Relaxed structures: Ge7Si

In Ge7Si, one Ge atom in 28 (site 7 of 7) was replaced by Al or P. All runs used one cell of 32 atoms, in which the atoms and the lattice relaxed.

Ge7Si (Pm), relaxed in r2SCAN:
{"group": "Pm", "cell": {"a": 6.563, "b": 3.971, "c": 6.878, "beta": 90.0}, "sites": [["Ge", "1a", 0.0633, 0, 0.3336], ["Ge", "1a", 0.4386, 0, 0.3336], ["Ge", "1a", 0.5629, 0, 0.668], ["Ge", "1a", 0.9394, 0, 0.6713], ["Ge", "1b", 0.431, 0.5, 0.833], ["Ge", "1b", 0.5634, 0.5, 0.1652], ["Ge", "1b", 0.9389, 0.5, 0.1621], ["Si", "1b", 0.0624, 0.5, 0.8332]]}

Ge7Si (Pm), relaxed in PBEsol:
{"group": "Pm", "cell": {"a": 6.551, "b": 3.971, "c": 6.882, "beta": 90.0}, "sites": [["Ge", "1a", 0.0631, 0, 0.3337], ["Ge", "1a", 0.4389, 0, 0.3337], ["Ge", "1a", 0.5629, 0, 0.6681], ["Ge", "1a", 0.9397, 0, 0.6715], ["Ge", "1b", 0.4309, 0.5, 0.833], ["Ge", "1b", 0.5632, 0.5, 0.1649], ["Ge", "1b", 0.9391, 0.5, 0.1619], ["Si", "1b", 0.0622, 0.5, 0.8332]]}

Ge7Si (Pm), relaxed in r2SCAN+rVV10:
{"group": "Pm", "cell": {"a": 6.544, "b": 3.957, "c": 6.856, "beta": 90.0}, "sites": [["Ge", "1a", 0.0633, 0, 0.3336], ["Ge", "1a", 0.4385, 0, 0.3336], ["Ge", "1a", 0.5631, 0, 0.668], ["Ge", "1a", 0.9393, 0, 0.6712], ["Ge", "1b", 0.431, 0.5, 0.833], ["Ge", "1b", 0.5635, 0.5, 0.1652], ["Ge", "1b", 0.9388, 0.5, 0.1622], ["Si", "1b", 0.0624, 0.5, 0.8332]]}

Ge7Si (Pm), relaxed in HSE06:
{"group": "Pm", "cell": {"a": 6.571, "b": 3.98, "c": 6.894, "beta": 90.0}, "sites": [["Ge", "1a", 0.0632, 0, 0.3336], ["Ge", "1a", 0.4388, 0, 0.3335], ["Ge", "1a", 0.5628, 0, 0.6681], ["Ge", "1a", 0.9395, 0, 0.6713], ["Ge", "1b", 0.431, 0.5, 0.833], ["Ge", "1b", 0.5634, 0.5, 0.1651], ["Ge", "1b", 0.9391, 0.5, 0.1621], ["Si", "1b", 0.0622, 0.5, 0.8332]]}

Al substituting for Ge (site 7 of 7) in Ge7Si (Pm), 1 in 28, relaxed in r2SCAN:
32
Lattice="-6.5848 0 -6.8924 6.5852 0 -6.8927 6.585 -7.9249 -0.0002" pbc="T T T"
Ge 6.153 -7.914 -11.464
Ge 3.705 -3.943 -11.467
Ge 2.867 -7.915 -9.172
Ge 0.395 -3.971 -9.175
Ge 2.867 -3.972 -9.172
Ge 6.978 -3.937 -9.158
Ge 0.393 -0.025 -9.158
Ge 2.862 -0.006 -9.197
Si -0.438 -5.944 -8.072
Ge 10.325 -5.944 -8.063
Ge 3.781 -5.944 -8.022
Si 6.195 -5.944 -8.049
Ge -2.836 -1.984 -8.038
Si -0.414 -1.998 -8.027
Ge 3.749 -1.979 -8.038
Si 6.171 -1.965 -8.027
Al 0.401 -5.944 -5.788
Ge 2.861 -5.944 -5.761
Ge 7.005 -5.944 -5.783
Ge 9.468 -5.944 -5.758
Ge -3.724 -1.968 -5.754
Ge 0.399 -2.006 -5.768
Ge 2.861 -1.994 -5.754
Ge 6.984 -1.957 -5.768
Ge 3.73 -7.909 -4.598
Ge -0.432 -3.973 -4.571
Ge 3.73 -3.978 -4.598
Ge 6.184 -3.951 -4.602
Ge -0.401 -0.011 -4.601
Ge 3.705 -0.019 -4.575
Ge 6.98 -7.916 -2.282
Ge 2.862 -3.956 -2.304

Al substituting for Ge (site 7 of 7) in Ge7Si (Pm), 1 in 28, relaxed in PBEsol:
32
Lattice="-6.578 0 -6.8864 6.5787 0 -6.887 6.5784 -7.9225 -0.0003" pbc="T T T"
Ge 6.146 -7.908 -11.454
Ge 3.699 -3.941 -11.457
Ge 2.864 -7.911 -9.161
Ge 0.394 -3.97 -9.165
Ge 2.864 -3.973 -9.161
Ge 2.859 -0.007 -9.189
Ge 6.97 -3.935 -9.147
Ge 0.392 -0.026 -9.147
Si -0.439 -5.942 -8.069
Ge 10.314 -5.942 -8.058
Ge 3.783 -5.942 -8.015
Si 6.193 -5.942 -8.044
Ge -2.831 -1.983 -8.032
Si -0.413 -1.998 -8.02
Ge 3.747 -1.978 -8.033
Si 6.165 -1.963 -8.021
Al 0.398 -5.942 -5.787
Ge 2.856 -5.942 -5.757
Ge 7 -5.942 -5.778
Ge 9.462 -5.942 -5.752
Ge 0.397 -2.009 -5.762
Ge 6.976 -1.952 -5.762
Ge -3.721 -1.966 -5.749
Ge 2.857 -1.995 -5.75
Ge 3.727 -7.906 -4.595
Ge -0.432 -3.975 -4.567
Ge 3.727 -3.978 -4.595
Ge 6.181 -3.949 -4.6
Ge -0.398 -0.012 -4.6
Ge 3.699 -0.02 -4.571
Ge 6.972 -7.914 -2.279
Ge 2.858 -3.954 -2.302

Al substituting for Ge (site 7 of 7) in Ge7Si (Pm), 1 in 28, relaxed in r2SCAN+rVV10:
32
Lattice="-6.5655 0 -6.8672 6.5662 0 -6.8679 6.5659 -7.9011 -0.0004" pbc="T T T"
Ge 6.134 -7.891 -11.423
Ge 3.694 -3.931 -11.426
Ge 2.854 -0.007 -9.163
Ge 2.858 -7.891 -9.138
Ge 0.395 -3.959 -9.141
Ge 2.858 -3.961 -9.138
Ge 6.959 -3.925 -9.124
Ge 0.393 -0.025 -9.124
Si -0.438 -5.926 -8.045
Ge 3.772 -5.926 -7.994
Si 6.178 -5.926 -8.021
Ge 10.294 -5.926 -8.035
Ge -2.827 -1.978 -8.009
Si -0.413 -1.992 -7.998
Ge 3.739 -1.973 -8.01
Si 6.153 -1.959 -7.999
Al 0.4 -5.926 -5.766
Ge 6.986 -5.926 -5.761
Ge 2.853 -5.926 -5.74
Ge 9.441 -5.926 -5.736
Ge -3.714 -1.962 -5.732
Ge 0.399 -2 -5.745
Ge 2.852 -1.989 -5.733
Ge 6.965 -1.95 -5.745
Ge 3.72 -7.885 -4.582
Ge -0.432 -3.961 -4.555
Ge 3.72 -3.966 -4.582
Ge 6.166 -3.939 -4.586
Ge -0.399 -0.011 -4.586
Ge 3.693 -0.019 -4.559
Ge 6.961 -7.892 -2.274
Ge 2.853 -3.944 -2.296

Al substituting for Ge (site 7 of 7) in Ge7Si (Pm), 1 in 28, relaxed in HSE06:
32
Lattice="-6.5815 0 -6.9055 6.5811 0 -6.9051 6.5813 -7.9632 0.0002" pbc="T T T"
Ge 6.156 -7.953 -11.49
Ge 3.699 -3.963 -11.494
Ge 2.869 -7.954 -9.188
Ge 0.39 -3.99 -9.189
Ge 2.869 -3.991 -9.188
Ge 6.969 -3.957 -9.172
Ge 0.387 -0.025 -9.173
Ge 2.865 -0.006 -9.21
Si -0.431 -5.972 -8.088
Si 6.194 -5.972 -8.066
Ge 10.318 -5.972 -8.079
Ge -2.838 -1.993 -8.055
Ge 3.743 -1.989 -8.055
Ge 3.774 -5.972 -8.041
Si -0.411 -2.006 -8.043
Si 6.171 -1.975 -8.043
Al 0.395 -5.972 -5.796
Ge 2.865 -5.972 -5.768
Ge 6.996 -5.972 -5.79
Ge 9.468 -5.972 -5.764
Ge -3.72 -1.979 -5.761
Ge 0.392 -2.012 -5.773
Ge 2.861 -2.003 -5.761
Ge 6.973 -1.969 -5.773
Ge 3.721 -7.948 -4.61
Ge -0.426 -3.992 -4.585
Ge 3.721 -3.996 -4.61
Ge 6.183 -3.972 -4.614
Ge -0.398 -0.009 -4.614
Ge 3.7 -0.018 -4.589
Ge 6.971 -7.955 -2.283
Ge 2.865 -3.976 -2.304

P substituting for Ge (site 7 of 7) in Ge7Si (Pm), 1 in 28, relaxed in r2SCAN:
32
Lattice="-6.5478 0 -6.8652 6.5439 0 -6.8615 6.5458 -7.9624 0.0019" pbc="T T T"
Ge 6.149 -7.951 -11.465
Ge 3.677 -3.998 -11.453
Ge 2.866 -3.974 -9.15
Ge -3.68 -0.007 -9.152
Ge 9.417 -7.958 -9.118
Ge 6.95 -7.932 -9.119
Ge 0.402 -3.978 -9.091
Ge 6.95 -4.011 -9.119
Si -0.379 -5.972 -7.953
Ge 3.693 -5.972 -8.026
Si 6.111 -5.972 -7.993
Ge 10.292 -5.972 -7.986
Ge -2.816 -1.985 -8.018
Si -0.406 -1.971 -8.029
Ge 3.73 -1.996 -8.016
Si 6.139 -2.011 -8.028
P 0.396 -5.972 -5.76
Ge 0.406 -1.97 -5.767
Ge 6.952 -2.011 -5.765
Ge 2.827 -5.972 -5.731
Ge 6.927 -5.972 -5.741
Ge 9.383 -5.972 -5.728
Ge -3.68 -2.003 -5.737
Ge 2.865 -1.978 -5.735
Ge 6.105 -7.953 -4.552
Ge 10.225 -7.946 -4.588
Ge -0.395 -3.993 -4.604
Ge 3.637 -3.971 -4.566
Ge 6.105 -3.991 -4.552
Ge -2.909 -0.011 -4.568
Ge 2.873 -3.986 -2.257
Ge 0.404 -0.004 -2.228

P substituting for Ge (site 7 of 7) in Ge7Si (Pm), 1 in 28, relaxed in PBEsol:
32
Lattice="-6.5397 0 -6.8642 6.5348 0 -6.8595 6.5373 -7.9589 0.0024" pbc="T T T"
Ge 6.146 -7.945 -11.466
Ge 3.675 -3.998 -11.452
Ge 2.862 -3.971 -9.151
Ge -3.675 -0.009 -9.153
Ge 9.405 -7.953 -9.112
Ge 6.939 -7.925 -9.117
Ge 0.4 -3.975 -9.086
Ge 6.939 -4.014 -9.117
Ge 3.683 -5.969 -8.025
Si 6.098 -5.969 -7.989
Ge 10.283 -5.969 -7.983
Ge -2.811 -1.984 -8.017
Si -0.405 -1.967 -8.03
Ge 3.726 -1.996 -8.014
Si 6.132 -2.013 -8.028
Si -0.373 -5.969 -7.946
P 0.395 -5.969 -5.758
Ge 0.404 -1.965 -5.768
Ge 6.942 -2.014 -5.765
Ge 2.818 -5.969 -5.73
Ge 6.913 -5.969 -5.739
Ge 9.369 -5.969 -5.728
Ge -3.674 -2.004 -5.737
Ge 2.863 -1.975 -5.734
Ge 10.215 -7.94 -4.588
Ge -0.389 -3.994 -4.607
Ge 3.625 -3.969 -4.564
Ge -2.912 -0.011 -4.566
Ge 6.093 -7.949 -4.547
Ge 6.093 -3.99 -4.547
Ge 2.87 -3.985 -2.252
Ge 0.403 -0.004 -2.224

P substituting for Ge (site 7 of 7) in Ge7Si (Pm), 1 in 28, relaxed in r2SCAN+rVV10:
32
Lattice="-6.5256 0 -6.8385 6.5213 0 -6.8344 6.5234 -7.9384 0.002" pbc="T T T"
Ge 6.129 -7.927 -11.421
Ge 3.667 -3.986 -11.409
Ge 6.927 -7.907 -9.083
Ge 9.384 -7.933 -9.081
Ge 0.401 -3.966 -9.055
Ge 2.855 -3.962 -9.115
Ge 6.927 -4 -9.083
Ge -3.668 -0.007 -9.117
Ge 3.678 -5.954 -7.994
Si 6.089 -5.954 -7.962
Ge 10.257 -5.954 -7.956
Ge -2.807 -1.979 -7.987
Si -0.405 -1.964 -8
Ge 3.717 -1.99 -7.985
Si 6.118 -2.006 -7.998
Si -0.377 -5.954 -7.923
P 0.395 -5.954 -5.735
Ge 2.816 -5.954 -5.708
Ge 6.903 -5.954 -5.717
Ge 9.351 -5.954 -5.705
Ge -3.668 -1.998 -5.714
Ge 0.405 -1.963 -5.744
Ge 2.855 -1.972 -5.712
Ge 6.928 -2.007 -5.742
Ge 10.192 -7.922 -4.57
Ge -0.392 -3.98 -4.587
Ge -2.9 -0.011 -4.551
Ge 6.083 -7.928 -4.533
Ge 3.624 -3.959 -4.549
Ge 6.083 -3.979 -4.533
Ge 2.862 -3.974 -2.247
Ge 0.403 -0.004 -2.218

P substituting for Ge (site 7 of 7) in Ge7Si (Pm), 1 in 28, relaxed in HSE06:
32
Lattice="-6.5501 0 -6.8711 6.552 0 -6.8729 6.5511 -7.9703 -0.0009" pbc="T T T"
Ge 6.162 -7.954 -11.487
Ge 3.686 -4.003 -11.469
Ge 2.874 -3.978 -9.163
Ge -3.677 -0.007 -9.163
Ge 9.432 -7.964 -9.131
Ge 6.959 -7.938 -9.13
Ge 0.404 -3.981 -9.099
Ge 6.959 -4.018 -9.13
Si -0.375 -5.978 -7.957
Ge 3.699 -5.978 -8.038
Si 6.116 -5.978 -8.004
Ge 10.306 -5.978 -7.997
Ge -2.813 -1.986 -8.025
Si -0.404 -1.971 -8.039
Ge 3.738 -1.999 -8.026
Si 6.147 -2.014 -8.04
P 0.399 -5.978 -5.771
Ge 6.933 -5.978 -5.751
Ge 0.409 -1.972 -5.779
Ge 6.96 -2.013 -5.78
Ge 2.827 -5.978 -5.744
Ge 9.391 -5.978 -5.74
Ge -3.681 -2.006 -5.745
Ge 2.871 -1.979 -5.746
Ge 6.111 -7.961 -4.56
Ge 10.236 -7.952 -4.598
Ge -0.39 -4.002 -4.614
Ge 3.639 -3.975 -4.574
Ge 6.111 -3.994 -4.56
Ge -2.912 -0.011 -4.573
Ge 2.88 -3.991 -2.258
Ge 0.403 -0.004 -2.227
